Orthorhombic TiZr3Ga2 from first principles

This crystal was built from HfZr3Ga2 (Fmm2) by replacing Hf by Ti.

How was it computed?
r2SCAN: meta-GGA DFT (our DFT code), gave the structure
PBEsol: plane-wave DFT (our DFT code), relaxed for itself

Computing times, on virtual CPUs of a shared Intel Xeon server
Method | k-points | One run
r2SCAN (our DFT code) | 9×9×9 | 3 min on 1 CPU
PBEsol (our DFT code) | 9×9×9 | 1.9 min on 1 CPU
TASK (VASP) | 9×9×9 | not given
SCAN (GPAW) | 9×9×9 | not given
HSE06 (our DFT code) | 7×7×7 | 2.3 min on 4 CPUs
HSE12 (our DFT code) | 7×7×7 | 2.6 min on 4 CPUs
PBEsol+DMFT (w2dynamics) | 8×8×8 | not given
One run is the wall time to compute the 6-atom cell from scratch, at fixed geometry with those k-points, plus any analysis of its bands, orbitals and charges, which differs between methods. DMFT's k-points and times are for primitive cells, which can have fewer atoms, and one run covers its bands and all the iterations of its loop.

The plasma energy is the unscreened one, from the bands' slopes on the Fermi surface, which was sampled on a fine grid of its own, and not on the k-mesh. It is not the plasmon's energy, which is shifted by transitions between bands. Among metals that have been measured, Drude fits to optical data mostly come within 10% of such values for simple and noble metals. They are up to about 40% lower for transition metals and their compounds, and lower still for strongly correlated ones. The mean over directions is a root mean square. The resistivity is only the part that phonons cause in a perfect, ordered crystal, by the Boltzmann equation with harmonic phonons and no thermal expansion. In tests, half of 74 compounds measured 1.1 to 2 times r2SCAN's value, or 1.2 to 2.1 times PBEsol's, in part from their defects. A quarter measured more, carbides often several times as much, and a few about a third less than was computed. The mean over directions is the inverse of the mean conductivity, and is near a polycrystal's value.

Where are the atoms?
data_TiZr3Ga2
_symmetry_space_group_name_H-M 'Fmm2'
_symmetry_Int_Tables_number 42
_cell_length_a 5.371
_cell_length_b 9.14
_cell_length_c 9.469
_cell_angle_alpha 90
_cell_angle_beta 90
_cell_angle_gamma 90
loop_
_atom_site_label
_atom_site_fract_x
_atom_site_fract_y
_atom_site_fract_z
Ga1 0.25 0.25 0.0927
Zr1 0 0 0.6951
Zr2 0 0.1533 0.3449
Ti1 0 0 0.0017

What is known of its stability?
At 0 K, r2SCAN finds no imaginary vibration in a supercell of 48 atoms.

What does the calculation predict?
Property | r2SCAN | PBEsol
Formation energy (eV/atom) | −0.474 | −0.451
Volume per atom (Å³) | 19.37 | 18.81
Resistivity from phonons at 300 K (mean over directions), in μΩ cm | 49.8 | 46.4
Drude plasma energy (mean over directions), in eV | 3.42 | 3.31

It has no band gap in r2SCAN, and the states at the Fermi level are mainly Zr d and Ti d. It has none in HSE06 or HSE12 either. Dynamical mean-field theory (PBEsol+DMFT in w2dynamics; U = 3.7 eV and J = 0.57 eV on Ti d) describes the paramagnet at 600 K. Such results depend on U and J. The paramagnet is a Fermi liquid. It has a mass enhancement of 1.1 and no large unscreened d moment.